Relaxed structures: CrVSe4

In CrVSe4 at 2 GPa, every Se atom was replaced by S or Te. Each began in the structure of CrVSe4, and the atoms and the lattice relaxed at 2 GPa within its symmetry.

CrVS4 (Imma), at 2 GPa, spin-polarized, relaxed in PBE:
{"group": "Imma", "cell": {"a": 6.445, "b": 6.875, "c": 9.183}, "sites": [["Cr", "4b", 0, 0, 0.5], ["S", "8h", 0, 0.0017, 0.2446], ["S", "8i", 0.2486, 0.25, 0.5049], ["V", "4c", 0.25, 0.25, 0.25]]}

CrVTe4 (Imma), at 2 GPa, spin-polarized, relaxed in PBE:
{"group": "Imma", "cell": {"a": 7.282, "b": 7.804, "c": 10.76}, "sites": [["Cr", "4b", 0, 0, 0.5], ["Te", "8h", 0, 0.0051, 0.7504], ["Te", "8i", 0.2458, 0.25, 0.9991], ["V", "4c", 0.25, 0.25, 0.25]]}
